Crystal record: LaNi2ZnSi (I4mm)

LaNi2ZnSi was modelled from LaNi2SnGe (I4mm; itself made from LaNi2Sn2 by substitution) by replacing Ge by Si, then replacing Sn by Zn.

Method
VASP relaxed the cell in PBE, with PBE PAW potentials (Si, Ni, Zn, La), a 450 eV cutoff, Gaussian smearing of 0.1 eV. A copy was also relaxed with the machine-learned potential PET-OMat-S and PBEsol (our DFT code).

Computing times, on virtual CPUs of a shared Intel Xeon (Granite Rapids) server
Method | k-points | One run
PBE (VASP) | 9×9×9 | not given
PBEsol (our DFT code) | 9×9×9 | 30 s on 1 CPU
r2SCAN (our DFT code) | 9×9×9 | 65 s on 1 CPU
PET-OMat-S | n/a | under 1 s on 1 CPU
One run is the wall time to compute the 5-atom cell from scratch, at fixed geometry with those k-points, plus any analysis of its bands, orbitals and charges, which differs between methods.

The density of states is a broadened average over interpolated bands, and can be 20% or more from the value at the Fermi level itself. The properties listed below are for a state with no moment on Ni.

Structure
data_LaNi2ZnSi
_symmetry_space_group_name_H-M 'I4mm'
_symmetry_Int_Tables_number 107
_cell_length_a 4.213
_cell_length_b 4.213
_cell_length_c 9.648
_cell_angle_alpha 90
_cell_angle_beta 90
_cell_angle_gamma 90
loop_
_atom_site_label
_atom_site_fract_x
_atom_site_fract_y
_atom_site_fract_z
Ni1 0 0.5 0.2403
Si1 0 0 0.6442
Zn1 0 0 0.3704
La1 0 0 0.0048

Stability
At 0 K, PET-OMat-S finds it unstable against strain.

Properties
Formation energy (eV/atom): PBE gives −0.538, PET-OMat-S gives −0.546, PBEsol gives −0.543
Volume per atom (Å³): PBE gives 17.13, PET-OMat-S gives 16.99, PBEsol gives 16.36
Density of states at E_F (states/eV per atom): PBE gives 0.87, PBEsol gives 0.84

It has no band gap in PBE.